Relaxed structures: InGa2B2P5

In InGa2B2P5, every P atom was replaced by As or Sb. Each began in the structure of InGa2B2P5, and the atoms and the lattice relaxed within its symmetry.

InGa2B2P5 (R3m), relaxed in SCAN+rVV10 (VASP):
{"group": "R3m", "cell": {"a": 3.643, "c": 45.741}, "sites": [["B", "3a", 0, 0, 0.4028], ["B", "3a", 0, 0, 0.5997], ["Ga", "3a", 0, 0, 0.202], ["Ga", "3a", 0, 0, 0.7983], ["In", "3a", 0, 0, 0.0013], ["P", "3a", 0, 0, 0.0562], ["P", "3a", 0, 0, 0.2532], ["P", "3a", 0, 0, 0.4454], ["P", "3a", 0, 0, 0.6421], ["P", "3a", 0, 0, 0.8491]]}

InGa2B2As5 (R3m), relaxed in SCAN+rVV10 (VASP):
{"group": "R3m", "cell": {"a": 3.801, "c": 47.656}, "sites": [["As", "3a", 0, 0, 0.056], ["As", "3a", 0, 0, 0.253], ["As", "3a", 0, 0, 0.4457], ["As", "3a", 0, 0, 0.6426], ["As", "3a", 0, 0, 0.8491], ["B", "3a", 0, 0, 0.4025], ["B", "3a", 0, 0, 0.5996], ["Ga", "3a", 0, 0, 0.2018], ["Ga", "3a", 0, 0, 0.7984], ["In", "3a", 0, 0, 0.0014]]}

InGa2B2Sb5 (R3m), relaxed in SCAN+rVV10 (VASP):
{"group": "R3m", "cell": {"a": 4.115, "c": 51.582}, "sites": [["B", "3a", 0, 0, 0.401], ["B", "3a", 0, 0, 0.5982], ["Ga", "3a", 0, 0, 0.2013], ["Ga", "3a", 0, 0, 0.7982], ["In", "3a", 0, 0, 0.9984], ["Sb", "3a", 0, 0, 0.1507], ["Sb", "3a", 0, 0, 0.3568], ["Sb", "3a", 0, 0, 0.5539], ["Sb", "3a", 0, 0, 0.7472], ["Sb", "3a", 0, 0, 0.9444]]}

InGa2B2As5 (R3m), held on the lattice of InGa2B2P5, relaxed in r2SCAN (our DFT code):
{"group": "R3m", "cell": {"a": 3.658, "c": 45.909}, "sites": [["As", "3a", 0, 0, 0.1509], ["As", "3a", 0, 0, 0.358], ["As", "3a", 0, 0, 0.5542], ["As", "3a", 0, 0, 0.7472], ["As", "3a", 0, 0, 0.9436], ["B", "3a", 0, 0, 0.4013], ["B", "3a", 0, 0, 0.5978], ["Ga", "3a", 0, 0, 0.2012], ["Ga", "3a", 0, 0, 0.798], ["In", "3a", 0, 0, 0.9979]]}

InGa2B2As5 (R3m), held on the lattice of InGa2B2P5, relaxed in PBEsol (our DFT code):
{"group": "R3m", "cell": {"a": 3.631, "c": 45.839}, "sites": [["As", "3a", 0, 0, 0.1511], ["As", "3a", 0, 0, 0.3582], ["As", "3a", 0, 0, 0.5546], ["As", "3a", 0, 0, 0.747], ["As", "3a", 0, 0, 0.9432], ["B", "3a", 0, 0, 0.4015], ["B", "3a", 0, 0, 0.5981], ["Ga", "3a", 0, 0, 0.2013], ["Ga", "3a", 0, 0, 0.7977], ["In", "3a", 0, 0, 0.9973]]}

InGa2B2As5 (R3m), held on the lattice of InGa2B2P5, relaxed in SCAN+rVV10 (VASP):
{"group": "R3m", "cell": {"a": 3.643, "c": 45.739}, "sites": [["As", "3a", 0, 0, 0.1509], ["As", "3a", 0, 0, 0.358], ["As", "3a", 0, 0, 0.5543], ["As", "3a", 0, 0, 0.7471], ["As", "3a", 0, 0, 0.9435], ["B", "3a", 0, 0, 0.4014], ["B", "3a", 0, 0, 0.598], ["Ga", "3a", 0, 0, 0.2011], ["Ga", "3a", 0, 0, 0.7979], ["In", "3a", 0, 0, 0.9977]]}
